Cs2AuIrCl6 (Fm-3m)

This crystal was derived from Cs2AgIrCl6 (Fm-3m) by replacing Ag by Au.

Method
VASP relaxed the cell in HSE06, with PBE PAW potentials (Cl, Cs_sv, Ir, Au), a 500 eV cutoff, Gaussian smearing of 0.1 eV, 25% exact exchange screened at 0.2 1/Å, and energies, forces and stresses corrected to twice the k-points along each axis by r2SCAN's change. That geometry also served for MN15-L (VASP). A copy was also relaxed with r2SCAN (VASP) and the machine-learned potential SevenNet-l3i5.

Computing times, on virtual CPUs of a shared Intel Xeon server
Method | k-points | One run
HSE06 (VASP) | 2×2×2 | not given
r2SCAN (VASP) | 6×6×6 | not given
MN15-L (VASP) | 6×6×6 | not given
SCAN (GPAW) | 6×6×6 | 2.4 min on 4 CPUs
SevenNet-l3i5 | n/a | under 1 s on 1 CPU
One run is the wall time to compute the 10-atom cell from scratch, at fixed geometry with those k-points, plus any analysis of its bands, orbitals and charges, which differs between methods. Semilocal runs correct the energies, forces and stresses of HSE06 (VASP) for a coarse k-mesh, and a single run's time leaves them out.

A machine-learned potential finds that this structure, once disturbed, distorts and gains at least 75 meV per atom. Spin-orbit coupling is left out of the properties listed below, though the crystal holds Ir. MN15-L is a nonseparable meta-GGA of the Minnesota family, fitted mostly to molecules. MN15-L typically makes a semiconductor's gap 0.5 eV too narrow. The HSE06 k-mesh is coarse, which can put its gap about 0.05 eV off.

Properties
Band gap (eV): HSE06 gives 1.44, r2SCAN gives 0.27, MN15-L gives 0.80
Formation energy (eV/atom): HSE06 gives −1.110, r2SCAN gives −1.206, SevenNet-l3i5 gives −0.991
Volume per atom (Å³): HSE06 gives 26.94, r2SCAN gives 26.45, SevenNet-l3i5 gives 27.89

In HSE06 the valence edge is mainly Ir d and Cl p; the conduction edge is mainly Ir d and Au s.

Stability
At 0 K, SevenNet-l3i5 finds it unstable against strain.

Structure
The crystal is cubic (Fm-3m). Its primitive cell in extended XYZ format, in Å:
10
Lattice="0 5.1261 5.1261 5.1261 0 5.1261 5.1261 5.1261 0" pbc="T T T"
Cl 2.745 5.126 5.126
Cl 7.507 5.126 5.126
Cl 5.126 2.745 5.126
Cl 5.126 7.507 5.126
Cl 5.126 5.126 2.745
Cl 5.126 5.126 7.507
Au 0 0 0
Cs 2.563 2.563 2.563
Cs 7.689 7.689 7.689
Ir 5.126 5.126 5.126